Cubic Na3SbO4 from first principles

This crystal was modelled from Ag3AsO4 (P-43n) by replacing Ag by Na, then replacing As by Sb.

PBEsol: plane-wave DFT (VASP), gave the structure
PBE0@PBE: hybrid DFT (GPAW), at the PBEsol geometry
MACE-MPA-0: machine-learned potential, relaxed for itself
mBJ: DFT with a model potential (VASP), at the PBEsol geometry

Computing times, on virtual CPUs of a shared server
Method | k-points | One run
PBEsol (VASP) | 4×4×4 | not given
mBJ (VASP) | 4×4×4 | not given
PBE0@PBE (GPAW) | 2×2×2 | 62 s on 4 CPUs
MACE-MPA-0 | n/a | under 1 s on 1 CPU
One run is the wall time to compute the 16-atom cell from scratch, at fixed geometry with those k-points, plus any analysis of its bands, orbitals and charges, which differs between methods.

Cubic, P-43n (No. 218), with a = 6.228 Å
O 8e (0.324, 0.324, 0.324)
Sb 2a (0, 0, 0)
Na 6d (0, 1/2, 1/4)

Na has 4 O at 2.34 Å; Sb has 4 O at 1.90 Å.

Property | Method and value
Band gap (eV) | PBEsol gives 2.27, PBE0@PBE gives 4.78, mBJ gives 5.10
Formation energy (eV/atom) | PBEsol gives −1.583, MACE-MPA-0 gives −1.689
Volume per atom (Å³) | PBEsol gives 15.10, MACE-MPA-0 gives 15.60
Bulk modulus (GPa) | PBEsol gives 44, MACE-MPA-0 gives 46
Harmonic-mean electron mass (m_e) | PBEsol gives 0.402, mBJ gives 0.762
Harmonic-mean hole mass (m_e) | PBEsol gives 3.16, mBJ gives 4.59
Long-wavelength refractive index | PBEsol gives 1.73
Shear modulus (GPa) | PBEsol gives 15, MACE-MPA-0 gives 18
Debye temperature from elasticity (K) | PBEsol gives 276, MACE-MPA-0 gives 306
Highest TO phonon at Γ (cm⁻¹) | PBEsol gives 716, MACE-MPA-0 gives 716

In PBEsol the gap is direct; the valence edge is mainly O p.

A sample of this composition has been made, with a cell that fits P2/c (Schwedes et al., 1972).

At 0 K, PBEsol finds no imaginary vibration at the zone centre.